EuGa2Se4 (Cccm)

The starting structure is Materials Project mp-1104392.

VASP relaxed the atoms and the lattice in PBE+U, with PBE PAW potentials (Ga_d, Se, Eu), a 520 eV cutoff, Gaussian smearing of 0.05 eV, U = 6 eV on Eu f and 4×4×2 k-points along the computed cell's own vectors. The spins are collinear and spin–orbit coupling is left out, so no moment has an orbital part. An atom's moment is the part within a sphere round it, so the atoms' moments needn't add up to the cell's. In a test, a search of spin orders like the one below ended with antiparallel spins for three in four known antiferromagnets, and with parallel ones for seven in eight ferromagnets.

Computing times, on virtual CPUs of a shared Intel Xeon server
Method | k-points | Work | Runs | Total CPU time
PBE+U (VASP) | 4×4×2 | 1 cell of 14 atoms, relaxed | 7 | 16 h
A total includes any relaxation, mostly from another method's geometry, and further runs for band edges, spin states, other properties or references, whose cells and meshes can differ.

The PBE+U formation energy is against the pure elements, each relaxed by the same method. It includes the fitted corrections of Wang et al. (2021) that the Materials Project uses: −0.472 eV for each Se. In a test on known compounds, such values lay typically 0.05 eV per atom from measured enthalpies, and over 0.18 in one case of ten. It doesn't show whether the crystal is stable against other compounds.

Property | Method and value
Net spin moment of the 14-atom cell | PBE+U gives 14.00 μB
Formation energy | PBE+U gives −1.309 eV/atom
Volume | PBE+U gives 27.63 Å³ per atom

In PBE+U the state given has parallel spins, and a gap at the computed k-points. Its spins started with sizes of 7 μB on Eu. The crystal was first relaxed from a start with parallel spins, and two other patterns of signs were then tried at that geometry. The first state is the one given. The nearest other had antiparallel spins that cancel, and lay within 1 meV per atom of Eu of it, above or below. So small a difference leaves the true order open. The relaxation kept the symmetry of the atoms and their starting spins. Any distortions of under 0.02 Å were then averaged out.

The crystal is orthorhombic, Cccm (No. 66), with a = 6.351 Å, b = 11.006 Å, c = 11.069 Å. These and the sites are of the conventional cell, and the computed one has 14 atoms.

Element | Site | Position | Spin moment in PBE+U (μB)
Ga | 8l | 0.0015, 0.2378, 0 | 0.00
Se | 8l | 0.2306, 0.5811, 0 | −0.01
Se | 8k | 1/4, 1/4, 0.1693 | −0.01
Eu | 4b | 0, 1/2, 1/4 | 6.74